Computed properties of Po2SO3 (Pn-3m)

Po2SO3 was derived from PoO2 (Fm-3m) by replacing 25% of the O by S in an ordered pattern.

Method
We optimised the atoms and lattice with plane-wave r2SCAN in our DFT code, keeping the symmetry. We then ran the hybrid HSE06 (our DFT code) on the result. For comparison we relaxed it with PBEsol (our DFT code).

Computing times, on virtual CPUs of a shared AMD EPYC server
Method | k-points | One run
r2SCAN (our DFT code) | 6×6×6 | 57 s on 1 CPU
r2SCAN (VASP) | 6×6×6 | not given
PBEsol (our DFT code) | 6×6×6 | 41 s on 1 CPU
rSCAN (VASP) | 6×6×6 | not given
v2-sregTM (VASP) | 6×6×6 | not given
HSE06 (our DFT code) | 3×3×3 | 78 s on 2 CPUs
N12-SX (VASP) | 3×3×3 | not given
One run is the wall time to compute the 12-atom cell from scratch, at fixed geometry with those k-points, plus any analysis of its bands, orbitals and charges, which differs between methods.

The formation energy's elemental references include the S8 molecule. Spin-orbit coupling splits the 6p bands of Po by 2 eV or more, so the gaps, masses and densities of states of a method without it are rough.

Properties
Band gap (eV): r2SCAN gives 0.71, HSE06 gives 1.13, PBEsol gives 0.41
Formation energy (eV/atom): r2SCAN gives −0.321, PBEsol gives −0.412
Volume per atom (Å³): r2SCAN gives 16.45, PBEsol gives 16.31
Harmonic-mean electron mass (m_e): r2SCAN gives 0.154, PBEsol gives 0.118
Harmonic-mean hole mass (m_e): r2SCAN gives 0.92, PBEsol gives 0.92

In r2SCAN the gap is indirect; the valence edge is mainly O p and S p; the conduction edge is mainly Po p. In VASP, r2SCAN gives a formation energy of −0.362 eV/atom.

Stability
At 0 K, PBEsol finds it unstable against strain.

Structure
The crystal is cubic (Pn-3m). Its primitive cell in fractional coordinates:
a, b, c = 5.822, 5.822, 5.822 Å; α, β, γ = 90°, 90°, 90°
S 0.75 0.25 0.75
S 0.25 0.75 0.25
O 0.75 0.75 0.25
O 0.25 0.25 0.25
O 0.25 0.75 0.75
O 0.25 0.25 0.75
O 0.75 0.75 0.75
O 0.75 0.25 0.25
Po 0 0 0
Po 0 0.5 0.5
Po 0.5 0 0.5
Po 0.5 0.5 0

Po has 6 O at 2.52 and 2 S at 2.52 Å.